Ti2IrSi2 (P4/mbm)

The starting structure is a calculated one from the Alexandria database (agm003018956).

The geometry is from r2SCAN (our DFT code, 500 eV cutoff) under symmetry constraints. Single-point runs followed with the hybrid HSE06 (our DFT code). Values from PBEsol (our DFT code) and the machine-learned potential PET-OMat-S follow a separate relaxation.

Computing times, on virtual CPUs of a shared AMD EPYC server
Method | k-points | One run
r2SCAN (our DFT code) | 5×5×8 | 38 s on 1 CPU
PBEsol (our DFT code) | 5×5×8 | 20 s on 1 CPU
TPSS (Quantum ESPRESSO) | 5×5×8 | not given
MS-B86bl (VASP) | 5×5×8 | not given
HSE06 (our DFT code) | 5×5×8 | 61 s on 4 CPUs
PET-OMat-S | n/a | under 1 s on 1 CPU
One run is the wall time to compute the 10-atom cell from scratch, at fixed geometry with those k-points, plus any analysis of its bands, orbitals and charges, which differs between methods.

HSE06 tends to make a metal's bands too wide and its moments too large, so a GGA is often nearer to measurement. The density of states is a broadened average over interpolated bands, and can be 20% or more from the value at the Fermi level itself.

Property | r2SCAN | HSE06 | PBEsol | PET-OMat-S
Formation energy (eV/atom) | −0.968 | n/a | −0.965 | −0.915
Volume per atom (Å³) | 14.57 | n/a | 14.37 | 14.77
Bulk modulus (GPa) | n/a | n/a | 195 | 177
Density of states at E_F (states/eV per atom) | 0.47 | 0.32 | 0.52 | n/a
Shear modulus (GPa) | n/a | n/a | 125 | 106
Debye temperature from elasticity (K) | n/a | n/a | 538 | 499
Highest phonon at Γ (cm⁻¹) | n/a | n/a | 485 | 466

It has no band gap in r2SCAN, and the states at the Fermi level are mainly Ti d. It has none in HSE06 either.

At 0 K, r2SCAN finds no imaginary vibration in a supercell of 120 atoms.

Tetragonal, P4/mbm (No. 127), with a = 6.103 Å, c = 3.912 Å
Si 4h (0.137, 0.363, 1/2)
Ti 4g (0.336, 0.164, 0)
Ir 2b (0, 0, 1/2)